Relaxed structures: Cd4Te2SSe

In Cd4Te2SSe, every Cd atom was replaced by Zn, Hg or Pb. Each began in the structure of Cd4Te2SSe, and the atoms and the lattice relaxed within its symmetry.

Cd4Te2SSe (Cm), relaxed in PBEsol (VASP):
{"group": "Cm", "cell": {"a": 16.274, "b": 4.413, "c": 7.603, "beta": 117.84}, "sites": [["Cd", "2a", 0.0131, 0, 0.3256], ["Cd", "2a", 0.2441, 0.5, 0.4159], ["Cd", "2a", 0.2491, 0, 0.9069], ["Cd", "2a", 0.4919, 0, 0.8502], ["S", "2a", 0.0654, 0.5, 0.2313], ["Se", "2a", 0.3065, 0, 0.6365], ["Te", "2a", 0.0569, 0, 0.7289], ["Te", "2a", 0.319, 0.5, 0.1507]]}

Hg4Te2SSe (Cm), relaxed in PBEsol (VASP):
{"group": "Cm", "cell": {"a": 16.396, "b": 4.438, "c": 7.658, "beta": 117.81}, "sites": [["Hg", "2a", 0.0134, 0, 0.3246], ["Hg", "2a", 0.2465, 0, 0.9091], ["Hg", "2a", 0.2469, 0.5, 0.4163], ["Hg", "2a", 0.4917, 0, 0.8492], ["S", "2a", 0.0663, 0.5, 0.2308], ["Se", "2a", 0.3062, 0, 0.6403], ["Te", "2a", 0.0557, 0, 0.7261], ["Te", "2a", 0.3192, 0.5, 0.1496]]}

Pb4Te2SSe (Cm), unstable to distortion according to a learned potential, relaxed in PBEsol (VASP):
{"group": "Cm", "cell": {"a": 15.866, "b": 4.794, "c": 9.787, "beta": 128.06}, "sites": [["Pb", "2a", 0.0238, 0.5, 0.1748], ["Pb", "2a", 0.0365, 0, 0.7175], ["Pb", "2a", 0.27, 0.5, 0.0964], ["Pb", "2a", 0.2935, 0, 0.6396], ["S", "2a", 0.0309, 0.5, 0.8674], ["Se", "2a", 0.28, 0, 0.9382], ["Te", "2a", 0.0308, 0, 0.3812], ["Te", "2a", 0.2805, 0.5, 0.431]]}

Pb4Te2SSe (Cm), unstable to distortion according to a learned potential, relaxed in r2SCAN (VASP) (doubtful: it relaxed to a cell whose proportions differ from the given one's by over 8%):
{"group": "Cm", "cell": {"a": 16.299, "b": 4.611, "c": 10.311, "beta": 129.12}, "sites": [["Pb", "2a", 0.2023, 0.5, 0.0489], ["Pb", "2a", 0.228, 0, 0.5581], ["Pb", "2a", 0.4628, 0.5, 0.6391], ["Pb", "2a", 0.4762, 0, 0.1296], ["S", "2a", 0.4705, 0, 0.8049], ["Se", "2a", 0.2223, 0.5, 0.3804], ["Te", "2a", 0.2208, 0, 0.8714], ["Te", "2a", 0.4711, 0.5, 0.3216]]}

Hg4Te2SSe (Cm), held on the lattice of Cd4Te2SSe, relaxed in PBEsol (VASP):
{"group": "Cm", "cell": {"a": 16.274, "b": 4.412, "c": 7.603, "beta": 117.85}, "sites": [["Hg", "2a", 0.0163, 0, 0.3242], ["Hg", "2a", 0.244, 0, 0.9118], ["Hg", "2a", 0.2495, 0.5, 0.4172], ["Hg", "2a", 0.4894, 0, 0.8478], ["S", "2a", 0.068, 0.5, 0.2302], ["Se", "2a", 0.3043, 0, 0.6412], ["Te", "2a", 0.0534, 0, 0.7236], ["Te", "2a", 0.3211, 0.5, 0.1499]]}

Hg4Te2SSe (Cm), held on the lattice of Cd4Te2SSe, relaxed in r2SCAN (VASP):
{"group": "Cm", "cell": {"a": 16.427, "b": 4.459, "c": 7.675, "beta": 117.79}, "sites": [["Hg", "2a", 0.0176, 0, 0.3264], ["Hg", "2a", 0.2434, 0, 0.9127], ["Hg", "2a", 0.2504, 0.5, 0.416], ["Hg", "2a", 0.488, 0, 0.847], ["S", "2a", 0.0681, 0.5, 0.2301], ["Se", "2a", 0.3035, 0, 0.6403], ["Te", "2a", 0.0534, 0, 0.7248], ["Te", "2a", 0.3217, 0.5, 0.1488]]}
